Nb2Ti2CN3 (P2/m)

Nb2Ti2CN3 was modelled from Nb2Mo2CN3 (P2/m; itself made from NbN by substitution) by replacing Mo by Ti.

How was it computed?
r2SCAN: meta-GGA DFT (our DFT code), gave the structure
PBEsol: plane-wave DFT (our DFT code), relaxed for itself

Computing times, on virtual CPUs of a shared AMD EPYC server
Method | k-points | One run
r2SCAN (our DFT code) | 8×13×7 | 66 s on 1 CPU
PBEsol (our DFT code) | 8×13×7 | 46 s on 1 CPU
revTPSS (VASP) | 8×13×7 | not given
HSE06 (our DFT code) | 7×11×6 | 63 s on 4 CPUs
One run is the wall time to compute the 8-atom cell from scratch, at fixed geometry with those k-points, plus any analysis of its bands, orbitals and charges, which differs between methods.

The formation energy's elemental references include diamond-cubic C. The resistivity is only the part that phonons cause in a perfect, ordered crystal, by the Boltzmann equation with harmonic phonons and no thermal expansion. In tests, half of 74 compounds measured 1.1 to 2 times r2SCAN's value, or 1.2 to 2.1 times PBEsol's, in part from their defects. A quarter measured more, carbides often several times as much, and a few about a third less than was computed. The mean over directions is the inverse of the mean conductivity, and is near a polycrystal's value.

Where are the atoms?
The crystal is monoclinic (P2/m). Its primitive cell in extended XYZ format, in Å:
8
Lattice="5.1752 0 -0.0073 0 2.9954 0 -0.0071 0 5.293" pbc="T T T"
C 0 0 0
N -0.004 0 2.646
N 2.584 1.498 2.643
N 2.588 1.498 -0.004
Nb 1.692 0 1.306
Nb 3.476 0 3.98
Ti 0.837 1.498 3.988
Ti 4.332 1.498 1.298

What does the calculation predict?
Method | Formation energy (eV/atom) | Volume per atom (Å³) | Resistivity from phonons at 300 K (mean over directions), in μΩ cm | Bulk modulus (GPa)
r2SCAN | −1.334 | 10.26 | 39.0 | n/a
PBEsol | −1.325 | 10.05 | 27.7 | 308

It has no band gap in r2SCAN, and the states at the Fermi level are mainly Ti d and Nb d. It has none in HSE06 either.

What is known of its stability?
At 0 K, r2SCAN finds no imaginary vibration in a supercell of 128 atoms.